Relaxed structures: Mg2Mn2N

One point defect at a time was put into Mg2Mn2N: N vacancy; Mg vacancy; Mn vacancy (10-fold site). The perfect cell has 30 atoms. Its lattice was held, and the atoms relaxed.

A neutral Mn vacancy (10-fold site) in Mg2Mn2N (P4/mmm), 30-atom cell, spin-polarized, not the ground state, relaxed in PBE (VASP):
{"group": "I4/mmm", "cell": {"a": 6.143, "c": 21.989}, "sites": [["Mg", "8f", 0.25, 0.25, 0.25], ["Mg", "16m", 0.2451, 0.2451, 0.0811], ["Mn", "2b", 0, 0, 0.5], ["Mn", "4c", 0, 0.5, 0], ["Mn", "4e", 0, 0, 0.1686], ["Mn", "4e", 0, 0, 0.3365], ["Mn", "8g", 0, 0.5, 0.1651], ["N", "4e", 0, 0, 0.0851], ["N", "4e", 0, 0, 0.2538], ["N", "4e", 0, 0, 0.4172]]}
